Relaxed structures: ScHfZnIn

In ScHfZnIn, one Zn atom in 8 was replaced by Ga, Ag or Hg. All runs used one cell of 32 atoms, in which the atoms and the lattice relaxed.

ScHfZnIn (P4mm), relaxed in r2SCAN (VASP):
{"group": "P4mm", "cell": {"a": 3.16, "c": 7.949}, "sites": [["Hf", "1a", 0, 0, 0.5423], ["In", "1b", 0.5, 0.5, 0.2713], ["Sc", "1a", 0, 0, 0.9996], ["Zn", "1b", 0.5, 0.5, 0.7669]]}

ScHfZnIn (P4mm), relaxed in optPBE-vdW (VASP):
{"group": "P4mm", "cell": {"a": 3.187, "c": 7.986}, "sites": [["Hf", "1a", 0, 0, 0.5421], ["In", "1b", 0.5, 0.5, 0.2696], ["Sc", "1a", 0, 0, 0.0001], ["Zn", "1b", 0.5, 0.5, 0.7685]]}

Ga substituting for Zn in ScHfZnIn (P4mm), 1 in 8, relaxed in r2SCAN (VASP):
{"group": "I4mm", "cell": {"a": 8.878, "c": 16.133}, "sites": [["Ga", "2a", 0, 0, 0.1161], ["Hf", "8d", 0, 0.2497, 0.2293], ["Hf", "8d", 0, 0.2503, 0.729], ["In", "2a", 0, 0, 0.3645], ["In", "2a", 0, 0, 0.8633], ["In", "4b", 0, 0.5, 0.3645], ["In", "8c", 0.2498, 0.2498, 0.8642], ["Sc", "8d", 0, 0.2489, 0.0001], ["Sc", "8d", 0, 0.2498, 0.5001], ["Zn", "2a", 0, 0, 0.6165], ["Zn", "4b", 0, 0.5, 0.1164], ["Zn", "8c", 0.2482, 0.2482, 0.6165]]}

Ga substituting for Zn in ScHfZnIn (P4mm), 1 in 8, relaxed in PBEsol (VASP):
{"group": "I4mm", "cell": {"a": 8.831, "c": 15.865}, "sites": [["Ga", "2a", 0, 0, 0.1156], ["Hf", "8d", 0, 0.2498, 0.2295], ["Hf", "8d", 0, 0.2504, 0.7291], ["In", "2a", 0, 0, 0.3653], ["In", "2a", 0, 0, 0.8637], ["In", "4b", 0, 0.5, 0.365], ["In", "8c", 0.2499, 0.2499, 0.8648], ["Sc", "8d", 0, 0.2488, 0.9997], ["Sc", "8d", 0, 0.2501, 0.4999], ["Zn", "2a", 0, 0, 0.6162], ["Zn", "4b", 0, 0.5, 0.1159], ["Zn", "8c", 0.2484, 0.2484, 0.616]]}

Ga substituting for Zn in ScHfZnIn (P4mm), 1 in 8, relaxed in optPBE-vdW (VASP):
{"group": "I4mm", "cell": {"a": 8.967, "c": 16.157}, "sites": [["Ga", "2a", 0, 0, 0.1154], ["Hf", "8d", 0, 0.2496, 0.2294], ["Hf", "8d", 0, 0.2504, 0.7291], ["In", "2a", 0, 0, 0.3656], ["In", "2a", 0, 0, 0.864], ["In", "4b", 0, 0.5, 0.3654], ["In", "8c", 0.2498, 0.2498, 0.8652], ["Sc", "8d", 0, 0.2486, 0.9999], ["Sc", "8d", 0, 0.2501, 0.4999], ["Zn", "2a", 0, 0, 0.6158], ["Zn", "4b", 0, 0.5, 0.1155], ["Zn", "8c", 0.2481, 0.2481, 0.6157]]}

Ag substituting for Zn in ScHfZnIn (P4mm), 1 in 8, relaxed in r2SCAN (VASP):
{"group": "I4mm", "cell": {"a": 8.951, "c": 15.948}, "sites": [["Ag", "2a", 0, 0, 0.1134], ["Hf", "8d", 0, 0.2494, 0.7289], ["Hf", "8d", 0, 0.253, 0.2299], ["In", "2a", 0, 0, 0.3625], ["In", "2a", 0, 0, 0.8657], ["In", "4b", 0, 0.5, 0.3643], ["In", "8c", 0.25, 0.25, 0.8643], ["Sc", "8d", 0, 0.2489, 0.5005], ["Sc", "8d", 0, 0.2531, 0.9993], ["Zn", "2a", 0, 0, 0.6165], ["Zn", "4b", 0, 0.5, 0.1168], ["Zn", "8c", 0.2494, 0.2494, 0.1168]]}

Ag substituting for Zn in ScHfZnIn (P4mm), 1 in 8, relaxed in PBEsol (VASP):
{"group": "I4mm", "cell": {"a": 8.882, "c": 15.761}, "sites": [["Ag", "2a", 0, 0, 0.1135], ["Hf", "8d", 0, 0.2494, 0.729], ["Hf", "8d", 0, 0.253, 0.2301], ["In", "2a", 0, 0, 0.3632], ["In", "2a", 0, 0, 0.8662], ["In", "4b", 0, 0.5, 0.3648], ["In", "8c", 0.25, 0.25, 0.8649], ["Sc", "8d", 0, 0.2489, 0.5002], ["Sc", "8d", 0, 0.2531, 0.999], ["Zn", "2a", 0, 0, 0.616], ["Zn", "4b", 0, 0.5, 0.1163], ["Zn", "8c", 0.2495, 0.2495, 0.1163]]}

Ag substituting for Zn in ScHfZnIn (P4mm), 1 in 8, relaxed in optPBE-vdW (VASP):
{"group": "I4mm", "cell": {"a": 9.016, "c": 16.056}, "sites": [["Ag", "2a", 0, 0, 0.113], ["Hf", "8d", 0, 0.2494, 0.7291], ["Hf", "8d", 0, 0.2532, 0.2301], ["In", "2a", 0, 0, 0.3633], ["In", "2a", 0, 0, 0.8667], ["In", "4b", 0, 0.5, 0.3652], ["In", "8c", 0.25, 0.25, 0.8652], ["Sc", "8d", 0, 0.2489, 0.5001], ["Sc", "8d", 0, 0.2534, 0.999], ["Zn", "2a", 0, 0, 0.6157], ["Zn", "4b", 0, 0.5, 0.116], ["Zn", "8c", 0.2496, 0.2496, 0.116]]}

Hg substituting for Zn in ScHfZnIn (P4mm), 1 in 8, relaxed in r2SCAN (VASP):
{"group": "I4mm", "cell": {"a": 8.915, "c": 16.141}, "sites": [["Hf", "8d", 0, 0.2498, 0.7292], ["Hf", "8d", 0, 0.2538, 0.231], ["Hg", "2a", 0, 0, 0.1129], ["In", "2a", 0, 0, 0.3634], ["In", "2a", 0, 0, 0.8644], ["In", "4b", 0, 0.5, 0.3643], ["In", "8c", 0.25, 0.25, 0.8643], ["Sc", "8d", 0, 0.2491, 0.5004], ["Sc", "8d", 0, 0.2541, 0.9981], ["Zn", "2a", 0, 0, 0.6165], ["Zn", "4b", 0, 0.5, 0.1166], ["Zn", "8c", 0.2481, 0.2481, 0.6169]]}

Hg substituting for Zn in ScHfZnIn (P4mm), 1 in 8, relaxed in PBEsol (VASP):
{"group": "I4mm", "cell": {"a": 8.859, "c": 15.919}, "sites": [["Hf", "8d", 0, 0.2497, 0.7294], ["Hf", "8d", 0, 0.2541, 0.2313], ["Hg", "2a", 0, 0, 0.1128], ["In", "2a", 0, 0, 0.3638], ["In", "2a", 0, 0, 0.8651], ["In", "4b", 0, 0.5, 0.3649], ["In", "8c", 0.25, 0.25, 0.8648], ["Sc", "8d", 0, 0.249, 0.5002], ["Sc", "8d", 0, 0.2544, 0.9978], ["Zn", "2a", 0, 0, 0.6161], ["Zn", "4b", 0, 0.5, 0.1162], ["Zn", "8c", 0.2484, 0.2484, 0.6164]]}

Hg substituting for Zn in ScHfZnIn (P4mm), 1 in 8, relaxed in optPBE-vdW (VASP):
{"group": "I4mm", "cell": {"a": 8.993, "c": 16.217}, "sites": [["Hf", "8d", 0, 0.2498, 0.7295], ["Hf", "8d", 0, 0.2542, 0.2314], ["Hg", "2a", 0, 0, 0.1123], ["In", "2a", 0, 0, 0.3641], ["In", "2a", 0, 0, 0.8655], ["In", "4b", 0, 0.5, 0.3652], ["In", "8c", 0.25, 0.25, 0.8652], ["Sc", "8d", 0, 0.249, 0.5], ["Sc", "8d", 0, 0.2545, 0.9977], ["Zn", "2a", 0, 0, 0.6157], ["Zn", "4b", 0, 0.5, 0.1158], ["Zn", "8c", 0.2481, 0.2481, 0.6161]]}
